Tetragonal Sr2RhCoN from first principles

This crystal was derived from Sr2RhZnN (P4/mmm) by replacing Zn by Co.

How was it computed?
PBEsol: plane-wave DFT (VASP), gave the structure
HSE06: hybrid DFT (VASP), at the PBEsol geometry
MACE-MPA-0: machine-learned potential, relaxed for itself
r2SCAN: meta-GGA DFT (VASP), relaxed for itself

Computing times, on virtual CPUs of a shared Intel Xeon server
Method | k-points | One run
PBEsol (VASP) | 7×7×10 | 3.4 min on 1 CPU
r2SCAN (VASP) | 7×7×10 | 4.9 min on 6 CPUs
MS0 (VASP) | 7×7×10 | 14 min on 16 CPUs
HSE06 (VASP) | 6×6×8 | 12 min on 16 CPUs
MACE-MPA-0 | n/a | under 1 s on 1 CPU
One run is the wall time to compute the 5-atom cell from scratch, at fixed geometry with those k-points, plus any analysis of its bands, orbitals and charges, which differs between methods. HSE06 (VASP) takes its exact exchange from every second k-point along each axis.

HSE06 tends to make a metal's bands too wide and its moments too large, so a GGA is often nearer to measurement. The density of states is a broadened average over interpolated bands, and can be 20% or more from the value at the Fermi level itself. Bulk Sr2RhCoN was computed with parallel spins. At its relaxed geometry under PBEsol, the lower of two antiparallel starts ends within 15 meV per magnetic atom, so the true order is left open.

What does the calculation predict?
Property | PBEsol | HSE06 | MACE-MPA-0 | r2SCAN
Formation energy (eV/atom) | −0.056 | n/a | 0.024 | −0.227
Spin moment per atom (μB) | 0.30 | 0.38 | n/a | 0.35
Volume per atom (Å³) | 20.82 | n/a | 21.89 | 21.89
Bulk modulus (GPa) | 70 | n/a | 56 | 68
Density of states at E_F (states/eV per atom) | 0.95 | 0.28 | n/a | 0.40
Shear modulus (GPa) | 36 | n/a | 26 | 35

It has no band gap in PBEsol, and the states at the Fermi level are mainly Co d. It has none in HSE06 either. In Quantum ESPRESSO, PBEsol gives a density of states at E_F of 1.23 states/eV per atom.

What is known of its stability?
At 0 K, PBEsol finds no imaginary vibration at the zone centre, though MACE-MPA-0 finds it unstable, with imaginary vibration in a supercell of 80 atoms (down to 47i cm⁻¹).

Where are the atoms?
The crystal is tetragonal (P4/mmm). Its primitive cell in extended XYZ format, in Å:
5
Lattice="5.2758 0 0 0 5.2758 0 0 0 3.7405" pbc="T T T"
N 0 0 1.87
Co 2.638 2.638 0
Sr 0 2.638 1.87
Sr 2.638 0 1.87
Rh 0 0 0